Relaxed structures from a DFT study of interstitial Ti in ZrO2 (P42/nmc)

They can include metastable forms and reference structures, such as a clean host or a free molecule. Learned potentials proposed many of the starting structures, and made any amorphous part.

A periodic cell (O40TiZr20, charge +4), relaxed in r2SCAN:
61
Lattice="3.6008 7.2017 -5.2272 3.6008 7.2017 5.2272 7.2017 -3.6008 -5.2272" pbc="T T T"
O 9.809 2.645 -7.976
O 8.091 4.52 -7.614
Zr 9.923 4.467 -6.545
Zr 6.309 4.573 -6.51
O 6.234 6.439 -5.608
O 6.282 2.702 -5.442
O 9.901 2.69 -5.419
O 9.894 6.31 -5.415
O 13.567 9.916 -5.386
O 8.106 0.934 -5.042
O 4.493 4.451 -5.023
O 8.059 4.489 -5.021
O 11.697 8.161 -5.038
O 7.987 8.078 -4.838
Ti 6.263 8.034 -4.085
Zr 8.109 2.713 -3.972
Zr 11.75 6.367 -3.974
Zr 7.889 -0.737 -3.929
Zr 4.626 2.652 -3.94
Zr 4.271 6.087 -3.857
Zr 8.359 6.148 -3.877
Zr 11.678 9.891 -3.862
Zr 8.267 10.069 -3.893
O 6.303 6.445 -3.111
O 6.284 9.636 -3.098
O 2.743 2.687 -2.976
O 6.249 -0.926 -2.793
O 6.38 2.688 -2.798
O 9.831 2.694 -2.786
O 10.005 6.257 -2.782
O 9.935 9.899 -2.776
O 8.137 0.775 -2.411
O 4.588 0.916 -2.413
O 4.522 4.517 -2.392
O 8.088 4.598 -2.386
O 11.692 8.047 -2.401
O 8.057 11.646 -2.403
O 4.514 7.987 -2.294
O 8.09 8.033 -2.321
Zr 2.719 0.898 -1.683
Zr 6.367 0.865 -1.334
Zr 2.666 4.435 -1.282
Zr 6.293 4.41 -1.274
Zr 9.873 4.504 -1.309
Zr 9.877 8.118 -1.324
Zr 6.313 11.778 -1.262
Zr 6.3 8.081 -1.148
O 2.65 2.56 -0.371
O 6.326 6.226 -0.317
O 6.237 9.94 -0.345
O 6.204 2.652 -0.184
O 9.905 6.283 -0.191
O 8.088 4.419 0.202
O 4.461 4.513 0.2
O 4.52 8.105 0.278
O 8.064 8.074 0.27
O 0.929 0.889 0.429
Zr 8.075 6.208 1.266
Zr 4.394 6.323 1.296
O 6.273 6.273 2.266
O 4.443 8.028 2.836

A periodic cell (O40TiZr20, charge +2, atomic moments summing to 1.7 μB), relaxed in r2SCAN:
61
Lattice="3.6008 7.2017 -5.2272 3.6008 7.2017 5.2272 7.2017 -3.6008 -5.2272" pbc="T T T"
O 9.853 2.736 -8.063
O 8.078 4.538 -7.597
Zr 9.928 4.492 -6.587
Zr 6.312 4.552 -6.491
O 6.267 2.701 -5.483
O 9.915 2.726 -5.482
O 6.288 6.396 -5.466
O 13.521 9.868 -5.473
O 9.885 6.281 -5.447
O 8.114 0.95 -5.014
O 4.515 4.471 -5.037
O 8.066 4.477 -5.015
O 11.633 8.137 -4.989
O 8.117 8.114 -4.922
Zr 7.941 -0.757 -3.916
Zr 4.54 2.693 -3.93
Zr 8.092 2.715 -3.935
Zr 4.358 6.163 -3.935
Zr 8.242 6.182 -3.915
Zr 11.714 6.363 -3.921
Ti 6.289 8.113 -3.926
Zr 11.691 9.914 -3.917
Zr 8.222 10.063 -3.936
O 2.701 2.684 -2.876
O 9.869 2.656 -2.861
O 6.314 2.771 -2.863
O 6.291 6.283 -2.934
O 6.289 9.942 -2.93
O 6.248 -0.915 -2.815
O 9.934 6.339 -2.815
O 9.928 9.888 -2.838
O 4.537 0.941 -2.391
O 8.045 0.885 -2.378
O 4.459 4.522 -2.404
O 8.14 4.542 -2.377
O 4.572 8.112 -2.385
O 8.009 8.113 -2.387
O 11.705 8.09 -2.369
O 8.124 11.708 -2.405
Zr 2.693 0.914 -1.5
Zr 6.287 4.53 -1.375
Zr 9.854 8.136 -1.361
Zr 6.298 11.702 -1.374
Zr 2.669 4.478 -1.265
Zr 6.278 0.906 -1.249
Zr 9.909 4.52 -1.249
Zr 6.29 8.116 -1.124
O 2.689 2.632 -0.236
O 6.26 2.76 -0.248
O 6.319 6.27 -0.235
O 9.897 6.347 -0.22
O 6.261 9.96 -0.234
O 8.147 4.489 0.237
O 4.463 4.555 0.191
O 0.857 0.912 0.31
O 4.518 8.123 0.254
O 8.062 8.106 0.252
Zr 4.442 6.334 1.298
Zr 8.071 6.264 1.303
O 6.282 6.342 2.35
O 4.448 8.087 2.839

A periodic cell (O40TiZr20), relaxed in r2SCAN:
61
Lattice="3.6008 7.2017 -5.2272 3.6008 7.2017 5.2272 7.2017 -3.6008 -5.2272" pbc="T T T"
O 9.862 2.727 -8.071
O 8.09 4.524 -7.585
Zr 9.939 4.485 -6.596
Zr 6.319 4.535 -6.482
O 6.282 2.685 -5.494
O 9.928 2.714 -5.496
O 9.916 6.262 -5.465
O 13.503 9.854 -5.488
O 6.309 6.358 -5.402
O 8.131 0.941 -5.009
O 4.53 4.46 -5.028
O 8.078 4.457 -5.009
O 8.162 8.1 -5.004
O 11.648 8.107 -4.967
Zr 8.01 -0.812 -3.919
Zr 4.522 2.684 -3.932
Zr 8.104 2.699 -3.924
Zr 4.414 6.207 -3.933
Zr 8.199 6.211 -3.919
Zr 11.722 6.32 -3.918
Ti 6.304 8.102 -3.926
Zr 11.704 9.901 -3.927
Zr 8.193 9.996 -3.933
O 9.899 2.642 -2.884
O 6.309 2.757 -2.883
O 6.262 -0.928 -2.824
O 2.703 2.678 -2.842
O 6.303 6.242 -2.848
O 9.945 6.328 -2.823
O 9.946 9.874 -2.843
O 6.303 9.958 -2.844
O 4.561 8.098 -2.45
O 4.54 0.925 -2.417
O 8.056 0.902 -2.363
O 4.465 4.49 -2.388
O 8.153 4.498 -2.363
O 8.045 8.104 -2.448
O 11.72 8.078 -2.356
O 8.144 11.711 -2.387
Zr 2.702 0.899 -1.42
Zr 6.301 4.536 -1.367
Zr 9.87 8.116 -1.37
Zr 6.307 11.67 -1.367
Zr 6.271 0.898 -1.256
Zr 2.689 4.465 -1.256
Zr 9.938 4.504 -1.258
Zr 6.303 8.104 -1.203
O 6.307 2.749 -0.26
O 2.701 2.641 -0.174
O 6.328 6.266 -0.207
O 9.895 6.34 -0.236
O 6.279 9.939 -0.205
O 0.846 0.899 0.221
O 4.477 4.541 0.199
O 4.522 8.102 0.219
O 8.083 8.101 0.22
O 8.159 4.495 0.258
Zr 4.484 6.317 1.294
Zr 8.086 6.281 1.309
O 6.302 6.32 2.384
O 4.467 8.076 2.808

A periodic cell (O40TiZr20, charge +1, atomic moments summing to 0.9 μB), relaxed in r2SCAN:
61
Lattice="3.6008 7.2017 -5.2272 3.6008 7.2017 5.2272 7.2017 -3.6008 -5.2272" pbc="T T T"
O 9.856 2.75 -8.066
O 8.076 4.538 -7.59
Zr 9.932 4.496 -6.593
Zr 6.309 4.555 -6.486
O 6.267 2.698 -5.49
O 9.916 2.73 -5.489
O 9.914 6.268 -5.454
O 6.292 6.412 -5.451
O 13.492 9.863 -5.485
O 8.128 0.947 -5.012
O 4.531 4.483 -5.036
O 8.052 4.479 -5.012
O 11.626 8.127 -4.971
O 8.163 8.11 -4.945
Zr 7.988 -0.787 -3.915
Zr 4.529 2.715 -3.932
Zr 8.092 2.713 -3.931
Zr 4.389 6.211 -3.936
Zr 8.194 6.212 -3.916
Zr 11.689 6.351 -3.919
Ti 6.29 8.114 -3.926
Zr 11.691 9.914 -3.921
Zr 8.193 10.017 -3.936
O 9.879 2.649 -2.879
O 2.689 2.673 -2.873
O 6.304 2.779 -2.88
O 6.287 6.238 -2.909
O 6.293 9.988 -2.907
O 6.26 -0.929 -2.816
O 9.921 6.355 -2.816
O 9.926 9.875 -2.839
O 4.542 0.939 -2.396
O 8.04 0.913 -2.366
O 4.445 4.492 -2.398
O 8.143 4.514 -2.366
O 4.589 8.111 -2.4
O 7.992 8.117 -2.402
O 11.709 8.09 -2.361
O 8.137 11.737 -2.398
Zr 2.692 0.912 -1.514
Zr 6.285 4.526 -1.382
Zr 9.85 8.133 -1.366
Zr 6.298 11.704 -1.383
Zr 2.672 4.473 -1.257
Zr 6.28 0.906 -1.241
Zr 9.905 4.52 -1.241
Zr 6.29 8.116 -1.11
O 6.29 2.764 -0.259
O 2.687 2.613 -0.222
O 6.316 6.264 -0.23
O 9.87 6.36 -0.226
O 6.265 9.966 -0.228
O 4.448 4.543 0.192
O 8.05 8.116 0.249
O 0.813 0.915 0.286
O 8.155 4.5 0.255
O 4.53 8.113 0.25
Zr 4.452 6.31 1.296
Zr 8.093 6.275 1.306
O 6.292 6.354 2.353
O 4.441 8.09 2.833

A periodic cell (O40TiZr20, charge +3, atomic moments summing to 0.9 μB), relaxed in r2SCAN:
61
Lattice="3.6008 7.2017 -5.2272 3.6008 7.2017 5.2272 7.2017 -3.6008 -5.2272" pbc="T T T"
O 9.856 2.737 -8.04
O 8.084 4.538 -7.606
Zr 9.95 4.49 -6.579
Zr 6.313 4.574 -6.5
O 6.266 2.707 -5.473
O 9.916 2.72 -5.472
O 6.293 6.46 -5.514
O 13.538 9.881 -5.464
O 9.897 6.294 -5.44
O 4.537 4.481 -5.05
O 8.115 0.948 -5.037
O 8.065 4.48 -5.037
O 11.642 8.159 -5.003
O 8.089 8.114 -4.825
Zr 8.091 2.713 -3.959
Zr 7.922 -0.737 -3.923
Zr 4.572 2.709 -3.931
Zr 4.34 6.145 -3.927
Zr 8.261 6.164 -3.922
Zr 11.696 6.394 -3.921
Ti 6.289 8.112 -3.926
Zr 11.691 9.914 -3.891
Zr 8.239 10.081 -3.929
O 6.294 6.312 -3.029
O 6.286 9.913 -3.029
O 2.705 2.69 -2.912
O 6.259 -0.937 -2.802
O 9.847 2.664 -2.847
O 6.336 2.763 -2.849
O 9.925 6.362 -2.802
O 9.925 9.887 -2.815
O 4.563 0.939 -2.383
O 8.058 0.869 -2.386
O 4.471 4.511 -2.411
O 8.127 4.559 -2.386
O 11.698 8.09 -2.379
O 8.11 11.719 -2.412
O 4.635 8.104 -2.336
O 7.946 8.121 -2.338
Zr 2.693 0.914 -1.607
Zr 6.284 4.493 -1.361
Zr 9.832 8.138 -1.351
Zr 6.299 11.737 -1.36
Zr 6.313 0.905 -1.264
Zr 2.667 4.455 -1.273
Zr 9.873 4.522 -1.262
Zr 6.29 8.115 -1.017
O 2.684 2.569 -0.287
O 6.244 2.746 -0.238
O 6.317 6.242 -0.244
O 9.887 6.334 -0.212
O 6.265 9.986 -0.244
O 4.441 4.546 0.178
O 8.138 4.468 0.224
O 4.513 8.129 0.288
O 8.068 8.099 0.286
O 0.887 0.911 0.406
Zr 8.088 6.232 1.306
Zr 4.41 6.317 1.297
O 6.276 6.336 2.317
O 4.421 8.09 2.849

A periodic cell (O40TiZr20, charge +4), relaxed in r2SCAN:
61
Lattice="3.6008 7.2017 -5.2272 3.6008 7.2017 5.2272 7.2017 -3.6008 -5.2272" pbc="T T T"
O 9.939 2.734 -8.215
O 8.089 4.46 -7.566
Zr 9.95 4.485 -6.593
Zr 6.303 4.652 -6.557
O 6.252 2.748 -5.623
O 9.904 2.662 -5.623
O 9.848 6.203 -5.355
O 6.273 6.394 -5.355
O 8.126 0.798 -5.066
O 4.426 4.547 -4.97
O 8.007 4.604 -5.047
O 8.213 8.132 -4.961
O 11.662 8.048 -4.908
Zr 8.083 2.7 -4.46
Zr 8.066 -0.931 -3.895
Zr 4.571 2.688 -3.873
Zr 8.099 6.338 -3.887
Zr 11.698 6.3 -3.893
Zr 4.585 6.294 -3.834
Zr 7.984 9.917 -3.847
Zr 11.676 9.911 -3.84
O 6.505 2.659 -3.061
O 9.66 2.747 -3.047
O 9.823 9.887 -2.98
O 6.289 -0.895 -2.757
O 2.686 2.697 -2.78
O 9.876 6.308 -2.756
O 6.309 6.266 -2.711
O 6.258 9.958 -2.724
O 4.486 0.958 -2.362
O 4.508 4.45 -2.367
O 4.546 8.111 -2.387
O 8.022 8.108 -2.382
O 11.678 8.16 -2.35
O 8.061 11.777 -2.369
O 8.095 0.896 -2.211
O 8.065 4.515 -2.202
Ti 8.065 2.705 -1.68
Zr 9.825 8.122 -1.36
Zr 2.687 0.904 -1.324
Zr 2.665 4.362 -1.338
Zr 6.158 0.657 -1.217
Zr 6.139 4.746 -1.163
Zr 10.011 4.742 -1.232
Zr 6.285 8.12 -1.227
Zr 6.434 11.495 -1.194
O 6.569 2.701 -0.527
O 9.556 2.715 -0.515
O 2.683 2.623 -0.137
O 6.212 6.414 -0.074
O 9.886 6.392 -0.129
O 6.321 9.833 -0.09
O 0.74 0.875 0.265
O 4.524 4.475 0.26
O 8.007 4.575 0.33
O 4.416 8.113 0.251
O 8.128 8.114 0.25
Zr 8.067 6.325 1.342
Zr 4.398 6.336 1.355
O 6.276 6.319 2.458
O 4.482 8.063 2.863

A periodic cell (O40TiZr20, charge +4), relaxed in r2SCAN:
61
Lattice="3.6008 7.2017 -5.2272 3.6008 7.2017 5.2272 7.2017 -3.6008 -5.2272" pbc="T T T"
O 9.849 2.694 -8.014
O 8.106 4.53 -7.633
Zr 9.952 4.476 -6.561
Zr 6.326 4.551 -6.516
O 6.325 6.382 -5.563
O 6.276 2.706 -5.445
O 9.933 2.695 -5.443
O 9.883 6.324 -5.438
O 13.596 9.932 -5.423
O 8.099 0.947 -5.059
O 8.109 4.451 -5.06
O 4.504 4.454 -5.04
O 11.707 8.171 -5.042
O 7.974 8.106 -4.786
Zr 8.104 2.699 -3.973
Zr 7.894 -0.72 -3.944
Zr 4.599 2.664 -3.916
Zr 4.314 6.091 -3.898
Zr 8.32 6.118 -3.945
Zr 11.743 6.395 -3.937
Ti 6.305 8.093 -3.933
Zr 11.7 9.903 -3.876
Zr 8.282 10.113 -3.907
O 6.31 6.429 -3.071
O 6.296 9.756 -3.064
O 2.731 2.691 -2.928
O 6.255 -0.905 -2.808
O 6.372 2.698 -2.807
O 9.838 2.704 -2.806
O 9.958 6.301 -2.808
O 9.95 9.903 -2.79
O 8.133 0.807 -2.422
O 4.568 0.934 -2.356
O 4.524 4.526 -2.411
O 8.08 4.592 -2.423
O 11.699 8.072 -2.404
O 8.08 11.678 -2.412
O 4.578 8.072 -2.297
O 8.029 8.108 -2.292
Zr 2.706 0.902 -1.575
Zr 6.369 0.885 -1.337
Zr 6.288 4.438 -1.287
Zr 2.678 4.452 -1.29
Zr 9.842 4.518 -1.337
Zr 9.856 8.125 -1.333
Zr 6.321 11.772 -1.282
Zr 6.304 8.104 -1.058
O 2.694 2.623 -0.332
O 6.338 6.241 -0.275
O 6.269 9.965 -0.274
O 6.212 2.674 -0.199
O 9.928 6.278 -0.209
O 8.097 4.434 0.185
O 4.502 4.552 0.187
O 4.509 8.13 0.298
O 8.094 8.076 0.301
O 1.037 0.893 0.436
Zr 8.067 6.208 1.291
Zr 4.41 6.34 1.311
O 6.275 6.309 2.3
O 4.443 8.069 2.873

A periodic cell (O40TiZr20, charge +3, atomic moments summing to 0.9 μB), relaxed in r2SCAN:
61
Lattice="3.6008 7.2017 -5.2272 3.6008 7.2017 5.2272 7.2017 -3.6008 -5.2272" pbc="T T T"
O 9.836 2.652 -8.017
O 8.089 4.508 -7.599
Zr 6.302 4.538 -6.514
Zr 9.916 4.461 -6.548
O 6.176 6.38 -5.566
O 6.285 2.697 -5.45
O 9.9 2.686 -5.44
O 9.904 6.284 -5.41
O 13.565 9.886 -5.421
O 8.105 0.923 -5.012
O 4.472 4.426 -5.022
O 8.069 4.482 -5.006
O 11.686 8.141 -5.008
O 8.057 8.041 -4.896
Ti 6.27 8.07 -4.168
Zr 11.754 6.338 -3.967
Zr 7.876 -0.743 -3.891
Zr 4.592 2.64 -3.941
Zr 8.103 2.706 -3.948
Zr 4.329 6.097 -3.892
Zr 8.337 6.141 -3.86
Zr 11.693 9.888 -3.871
Zr 8.245 10.06 -3.903
O 6.324 6.429 -3.058
O 6.267 9.699 -3.045
O 2.734 2.691 -2.936
O 6.223 -0.916 -2.785
O 6.352 2.7 -2.817
O 9.849 2.673 -2.811
O 9.998 6.259 -2.778
O 9.938 9.901 -2.802
O 8.091 0.803 -2.379
O 4.557 0.914 -2.416
O 4.52 4.535 -2.393
O 8.116 4.564 -2.371
O 8.111 8.077 -2.355
O 11.702 8.055 -2.375
O 8.067 11.628 -2.4
O 4.493 8.024 -2.337
Zr 2.71 0.885 -1.601
Zr 6.306 0.864 -1.281
Zr 2.681 4.449 -1.284
Zr 6.3 4.446 -1.3
Zr 9.918 4.503 -1.27
Zr 9.884 8.12 -1.321
Zr 6.3 11.732 -1.29
Zr 6.298 8.082 -1.235
O 2.726 2.595 -0.323
O 6.342 6.248 -0.317
O 6.232 9.916 -0.324
O 6.216 2.679 -0.204
O 9.889 6.303 -0.187
O 8.105 4.431 0.221
O 4.49 4.529 0.206
O 8.065 8.081 0.246
O 4.519 8.09 0.256
O 0.87 0.928 0.367
Zr 8.059 6.231 1.261
Zr 4.411 6.326 1.291
O 6.273 6.27 2.288
O 4.459 8.037 2.827

A periodic cell (O96TiZr48, charge +4), relaxed in r2SCAN:
145
Lattice="0 -7.2017 10.4544 7.2017 -10.8025 0 7.2017 10.8025 0" pbc="T T T"
O 8.107 -6.204 0.23
O 4.463 -2.733 0.249
O 8.089 0.911 0.229
O 11.737 0.91 0.234
O 4.465 4.549 0.248
O 8.07 4.462 0.249
O 8.106 8.021 0.237
O 4.536 -6.329 0.251
O 11.735 -2.659 0.276
O 8.075 -2.649 0.278
O 4.362 0.894 0.433
O 0.945 0.902 0.47
Ti 2.658 0.864 1.21
Zr 7.906 -7.872 1.302
Zr 4.508 -4.561 1.304
Zr 8.114 -4.405 1.329
Zr 11.701 -4.427 1.314
Zr 0.67 -1.122 1.329
Zr 8.173 -0.859 1.308
Zr 11.649 -0.867 1.307
Zr 8.161 2.684 1.318
Zr 11.665 2.691 1.314
Zr 4.703 2.885 1.329
Zr 8.105 6.218 1.315
Zr 4.74 -1.082 1.356
O 2.704 -0.749 2.143
O 2.696 2.471 2.165
O 6.24 -8.091 2.398
O 9.91 -4.566 2.382
O 6.309 -4.507 2.371
O 2.707 -4.449 2.356
O 6.421 -0.936 2.419
O 9.911 -0.915 2.389
O 13.404 -0.941 2.412
O 6.384 2.712 2.402
O 9.912 2.712 2.366
O 6.302 6.276 2.372
O 8.127 -6.402 2.873
O 4.495 -6.272 2.864
O 8.136 -2.756 2.896
O 11.685 -2.759 2.891
O 0.906 -2.625 2.869
O 4.507 -2.609 2.878
O 8.126 0.905 2.863
O 11.7 0.903 2.865
O 4.486 4.379 2.884
O 8.128 4.526 2.868
O 8.14 -9.975 2.977
O 4.497 0.843 2.96
Zr 6.316 -9.915 3.94
Zr 2.712 -6.329 3.932
Zr 9.912 -2.665 3.942
Zr 6.314 0.889 3.949
Zr 9.915 0.902 3.942
Zr 6.284 -6.3 3.952
Zr 9.908 -6.197 3.988
Zr 2.706 -2.793 3.96
Zr 6.338 -2.695 3.972
Zr 13.478 -2.696 3.97
Zr 6.334 4.503 3.954
Zr 2.713 0.89 4.137
O 9.911 -8.048 4.945
O 9.915 2.688 4.95
O 6.357 -11.696 4.997
O 6.351 -8.113 4.99
O 2.709 -4.535 4.959
O 6.31 -4.503 4.989
O 13.512 -4.504 4.991
O 9.91 -4.446 5.012
O 2.713 -0.965 4.96
O 6.263 -0.891 5.002
O 9.912 -0.891 5.001
O 6.268 2.69 4.993
O 4.538 -9.909 5.479
O 4.541 -6.317 5.47
O 8.129 -6.263 5.487
O 11.693 -6.264 5.491
O 0.907 -2.727 5.478
O 4.514 -2.727 5.485
O 8.076 -2.673 5.496
O 11.745 -2.674 5.492
O 8.086 0.895 5.478
O 8.079 4.483 5.472
O 8.182 -9.904 5.569
O 4.444 0.897 5.566
Zr 4.556 -8.126 6.513
Zr 8.122 -8.074 6.538
Zr 11.705 -8.075 6.541
Zr 0.855 -4.506 6.521
Zr 4.564 -4.504 6.521
Zr 8.124 -4.468 6.548
Zr 11.706 -4.47 6.55
Zr 8.058 2.68 6.519
Zr 8.109 -11.735 6.554
Zr 4.507 -0.931 6.558
Zr 8.116 -0.884 6.559
Zr 11.701 -0.887 6.555
O 2.707 -8.049 7.493
O 2.711 -4.546 7.496
O 6.306 -11.697 7.608
O 9.907 -11.736 7.597
O 6.341 -8.099 7.606
O 9.913 -8.089 7.591
O 6.344 -4.487 7.609
O 9.914 -4.5 7.605
O 13.481 -4.482 7.607
O 6.31 -0.905 7.612
O 9.909 -0.859 7.604
O 6.278 2.696 7.608
O 8.108 -13.531 8.094
O 4.499 -9.855 8.102
O 8.113 -9.915 8.137
O 0.836 -6.295 8.074
O 4.583 -6.295 8.071
O 8.126 -6.294 8.089
O 11.707 -6.294 8.094
O 4.501 -2.736 8.102
O 8.12 -2.68 8.103
O 11.696 -2.673 8.098
O 4.502 0.878 8.132
O 8.11 0.938 8.094
Zr 2.713 -6.291 8.817
Zr 6.3 -13.462 9.123
Zr 6.31 -9.906 9.13
Zr 9.909 -9.9 9.141
Zr 6.38 -6.297 9.111
Zr 9.918 -6.287 9.141
Zr 13.455 -6.295 9.13
Zr 6.31 -2.682 9.127
Zr 9.911 -2.691 9.144
Zr 6.301 0.874 9.128
Zr 2.701 -9.881 9.162
Zr 2.702 -2.697 9.154
O 2.624 -7.978 10.096
O 2.639 -4.6 10.11
O 6.387 -15.299 10.216
O 6.283 -11.68 10.202
O 9.909 -11.669 10.207
O 6.226 -8.068 10.237
O 9.912 -8.081 10.219
O 13.578 -8.091 10.227
O 6.208 -4.523 10.224
O 9.912 -4.503 10.218
O 6.285 -0.909 10.205
O 9.909 -0.919 10.199

A periodic cell (O96TiZr48, charge +2, atomic moments summing to 1.7 μB), relaxed in r2SCAN:
145
Lattice="0 -7.2017 10.4544 7.2017 -10.8025 0 7.2017 10.8025 0" pbc="T T T"
O 8.115 -6.251 0.232
O 4.486 -2.749 0.229
O 4.489 4.552 0.233
O 8.114 8.052 0.23
O 4.505 -6.319 0.258
O 8.099 -2.681 0.267
O 11.706 -2.681 0.267
O 0.883 0.903 0.334
O 4.516 0.901 0.332
O 8.08 0.901 0.258
O 11.725 0.901 0.258
O 8.098 4.482 0.258
Zr 7.961 -7.954 1.309
Zr 4.502 -4.545 1.307
Zr 8.103 -4.455 1.311
Zr 11.702 -4.454 1.311
Zr 0.76 -1.048 1.305
Zr 4.641 -1.046 1.307
Zr 8.137 -0.886 1.307
Zr 11.669 -0.886 1.308
Ti 2.7 0.9 1.311
Zr 8.133 2.689 1.307
Zr 11.67 2.69 1.306
Zr 4.64 2.849 1.307
Zr 8.101 6.256 1.307
O 9.903 -8.085 2.285
O 2.7 -4.467 2.341
O 6.302 -4.502 2.349
O 2.699 -0.92 2.283
O 6.301 6.3 2.349
O 6.251 -8.104 2.385
O 9.903 -4.533 2.352
O 6.352 -0.897 2.384
O 9.903 -0.901 2.366
O 13.453 -0.895 2.384
O 6.351 2.697 2.384
O 9.902 2.702 2.356
O 8.173 -9.9 2.874
O 4.488 -6.281 2.871
O 8.082 -6.331 2.871
O 0.878 -2.673 2.863
O 4.523 -2.673 2.863
O 8.115 -2.72 2.879
O 11.691 -2.719 2.879
O 4.43 0.895 2.873
O 8.107 0.901 2.88
O 11.698 0.901 2.88
O 4.522 4.472 2.87
O 8.114 4.52 2.871
Zr 6.317 -9.905 3.914
Zr 2.701 -6.299 3.931
Zr 6.277 -6.299 3.942
Zr 9.902 -6.286 3.908
Zr 2.701 -2.714 3.9
Zr 6.322 -2.698 3.943
Zr 9.903 -2.703 3.932
Zr 13.484 -2.698 3.944
Zr 6.286 0.897 3.914
Zr 9.902 0.902 3.929
Zr 6.326 4.503 3.942
Zr 2.701 0.904 4.111
O 2.701 -4.493 4.947
O 6.323 -11.694 4.968
O 6.316 -8.11 4.973
O 9.903 -8.061 4.993
O 6.296 -4.499 4.972
O 9.902 -4.503 4.962
O 13.51 -4.5 4.972
O 2.701 -0.937 4.992
O 6.281 -0.892 4.968
O 9.903 -0.901 4.974
O 6.288 2.692 4.973
O 9.903 2.698 4.96
O 4.517 -9.906 5.48
O 8.129 -9.9 5.515
O 4.508 -6.304 5.48
O 8.093 -6.289 5.492
O 11.713 -6.289 5.491
O 0.892 -2.706 5.479
O 4.51 -2.707 5.479
O 8.093 -2.696 5.489
O 11.712 -2.696 5.489
O 4.475 0.903 5.514
O 8.087 0.896 5.48
O 8.095 4.498 5.48
Zr 8.104 -11.724 6.548
Zr 4.524 -8.116 6.518
Zr 0.876 -4.494 6.521
Zr 4.526 -4.494 6.521
Zr 8.105 -4.497 6.538
Zr 11.701 -4.497 6.538
Zr 4.5 -0.921 6.547
Zr 8.112 -0.894 6.533
Zr 11.694 -0.894 6.532
Zr 8.081 2.687 6.519
Zr 8.1 -8.078 6.551
Zr 11.706 -8.079 6.551
O 6.297 -11.706 7.582
O 9.903 -11.718 7.591
O 2.702 -8.076 7.554
O 6.309 -8.105 7.59
O 9.903 -8.092 7.593
O 2.701 -4.521 7.552
O 6.314 -4.49 7.586
O 9.903 -4.516 7.579
O 13.492 -4.491 7.587
O 6.307 -0.903 7.582
O 9.903 -0.879 7.58
O 6.295 2.697 7.589
O 8.107 -13.516 8.095
O 4.494 -9.883 8.093
O 8.105 -9.912 8.112
O 0.866 -6.297 8.078
O 4.537 -6.297 8.077
O 8.093 -6.306 8.114
O 11.713 -6.306 8.114
O 4.497 -2.713 8.095
O 8.112 -2.692 8.099
O 11.693 -2.692 8.1
O 4.499 0.89 8.111
O 8.109 0.92 8.093
Zr 2.702 -6.299 8.961
Zr 6.295 -13.484 9.123
Zr 6.302 -9.919 9.123
Zr 9.903 -9.904 9.147
Zr 9.903 -6.304 9.14
Zr 6.308 -2.682 9.123
Zr 9.903 -2.699 9.146
Zr 6.302 0.883 9.123
Zr 2.701 -9.89 9.156
Zr 6.304 -6.301 9.162
Zr 13.502 -6.301 9.163
Zr 2.701 -2.707 9.16
O 6.331 -15.285 10.206
O 6.301 -11.702 10.186
O 9.902 -11.69 10.19
O 6.272 -8.118 10.207
O 9.902 -8.091 10.209
O 13.533 -8.118 10.206
O 2.695 -8.029 10.195
O 2.703 -4.57 10.196
O 6.271 -4.484 10.205
O 9.904 -4.511 10.2
O 6.302 -0.9 10.185
O 9.902 -0.912 10.18
